Relaxed structures: In3GaSe3S

One point defect at a time was put into In3GaSe3S: S-on-Se antisite (site 1 of 3); Ga-on-Se antisite (site 1 of 3); In vacancy (site 1 of 3). The perfect cell has 32 atoms. Its lattice was held, and the atoms relaxed.

In3GaSe3S (P3m1), relaxed in PBE+D3(BJ) (Quantum ESPRESSO):
{"group": "P3m1", "cell": {"a": 3.92, "c": 16.42}, "sites": [["Ga", "1c", "2/3", "1/3", 0.6705], ["In", "1a", 0, 0, 0.1642], ["In", "1a", 0, 0, 0.3334], ["In", "1c", "2/3", "1/3", 0.8303], ["S", "1a", 0, 0, 0.9007], ["Se", "1a", 0, 0, 0.6026], ["Se", "1c", "2/3", "1/3", 0.0825], ["Se", "1c", "2/3", "1/3", 0.4156]]}

A neutral S-on-Se antisite (site 1 of 3) in In3GaSe3S (P3m1), 32-atom cell, relaxed in PBE+D3(BJ) (Quantum ESPRESSO):
{"group": "P3m1", "cell": {"a": 7.84, "c": 16.42}, "sites": [["Ga", "1a", 0, 0, 0.3301], ["Ga", "3d", 0.0005, 0.5002, 0.33], ["In", "1a", 0, 0, 0.1701], ["In", "1c", "2/3", "1/3", 0.6661], ["In", "1c", "2/3", "1/3", 0.8353], ["In", "3d", 0.0003, 0.5001, 0.1701], ["In", "3d", 0.165, 0.33, 0.665], ["In", "3d", 0.1663, 0.3326, 0.8345], ["S", "1a", 0, 0, 0.593], ["S", "1c", "2/3", "1/3", 0.0998], ["S", "3d", 0.1666, 0.3333, 0.0996], ["Se", "1a", 0, 0, 0.9168], ["Se", "1c", "2/3", "1/3", 0.3974], ["Se", "3d", 0.0007, 0.5003, 0.9163], ["Se", "3d", 0.1665, 0.3329, 0.3981], ["Se", "3d", 0.5002, 0.0004, 0.5835]]}

A neutral Ga-on-Se antisite (site 1 of 3) in In3GaSe3S (P3m1), 32-atom cell, spin-polarized, relaxed in PBE+D3(BJ) (Quantum ESPRESSO):
{"group": "P3m1", "cell": {"a": 7.84, "c": 16.42}, "sites": [["Ga", "1a", 0, 0, 0.3291], ["Ga", "1a", 0, 0, 0.5482], ["Ga", "3d", 0.5004, 0.0008, 0.3343], ["In", "1a", 0, 0, 0.1695], ["In", "1c", "2/3", "1/3", 0.6646], ["In", "1c", "2/3", "1/3", 0.8343], ["In", "3d", 0.0012, 0.5006, 0.1735], ["In", "3d", 0.1567, 0.3133, 0.6633], ["In", "3d", 0.1684, 0.3367, 0.8345], ["S", "1c", "2/3", "1/3", 0.1044], ["S", "3d", 0.1677, 0.3354, 0.102], ["Se", "1a", 0, 0, 0.9148], ["Se", "1c", "2/3", "1/3", 0.4015], ["Se", "3d", 0.0026, 0.5013, 0.5844], ["Se", "3d", 0.164, 0.328, 0.4015], ["Se", "3d", 0.5009, 0.0019, 0.9176]]}

A neutral In vacancy (site 1 of 3) in In3GaSe3S (P3m1), 32-atom cell, spin-polarized, relaxed in PBE+D3(BJ) (Quantum ESPRESSO):
{"group": "P3m1", "cell": {"a": 7.84, "c": 16.42}, "sites": [["Ga", "1b", "1/3", "2/3", 0.3282], ["Ga", "3d", 0.3317, 0.1659, 0.3279], ["In", "1a", 0, 0, 0.7473], ["In", "1b", "1/3", "2/3", 0.167], ["In", "3d", 0.0118, 0.5059, 0.6629], ["In", "3d", 0.0121, 0.506, 0.8331], ["In", "3d", 0.3316, 0.1658, 0.1669], ["S", "1a", 0, 0, 0.0947], ["S", "3d", 0.5005, 0.001, 0.0965], ["Se", "1a", 0, 0, 0.3977], ["Se", "1b", "1/3", "2/3", 0.5728], ["Se", "1b", "1/3", "2/3", 0.9228], ["Se", "3d", 0.2855, 0.1428, 0.8797], ["Se", "3d", 0.2865, 0.1432, 0.6148], ["Se", "3d", 0.5006, 0.0012, 0.396]]}
